Computed properties of LaScSb2O6 (R3m)

This crystal was modelled from LaScBi2O6 (R3; itself made from ScBiO3 by substitution) by replacing Bi by Sb.

The geometry is from PBE (VASP, 520 eV cutoff) under symmetry constraints. Single-point runs followed with G0W0@PBE (VASP). Values from the machine-learned potential SevenNet-0+D3(BJ) follow a separate relaxation.

Computing times, on virtual CPUs of a shared server
Method | k-points | One run
PBE (VASP) | 5×5×5 | 2.6 min on 1 CPU
r2SCAN+rVV10 (VASP) | 5×5×5 | 7.7 min on 2 CPUs
HSE06 (VASP) | 3×3×3 | 7.1 min on 4 CPUs
G0W0@PBE (VASP) | 2×2×2 | 9.4 min on 16 CPUs
SevenNet-0+D3(BJ) | n/a | under 1 s on 1 CPU
One run is the wall time to compute the 10-atom cell from scratch, at fixed geometry with those k-points, plus any analysis of its bands, orbitals and charges, which differs between methods.

The G0W0@PBE gap is rough, as its k-mesh is coarse.

The crystal is trigonal, R3m (No. 160, hexagonal axes), with a = 6.216 Å, c = 16.514 Å. Its sites are O 9b (0.3075, 0.1537, 0.1004), 9b (0.1913, 0.3827, 0.2825); Sc 3a (0, 0, 0.7182); La 3a (0, 0, 0.2226); Sb 3a (0, 0, 0.0294), 3a (0, 0, 0.5380). La has 6 O at 2.29 to 2.61 Å; Sc has 6 O at 2.10 to 2.28 Å; Sb has 3 O at 2.00 to 2.03 Å.

Property | Method and value
Band gap (eV) | PBE gives 3.39, G0W0@PBE gives 4.71
Formation energy (eV/atom) | PBE gives −2.360, SevenNet-0+D3(BJ) gives −2.415
Volume per atom (Å³) | PBE gives 18.42, SevenNet-0+D3(BJ) gives 17.90
Mean static permittivity | PBE gives 10.8
Bulk modulus (GPa) | PBE gives 64, SevenNet-0+D3(BJ) gives 60
Harmonic-mean electron mass (m_e) | PBE gives 0.780

In PBE the gap is indirect; the valence edge is mainly O p; the conduction edge is mainly Sb p and O p.

At 0 K, PBE finds no imaginary vibration at the zone centre, though SevenNet-0+D3(BJ) finds it unstable, with imaginary vibration at the zone centre (down to 64i cm⁻¹).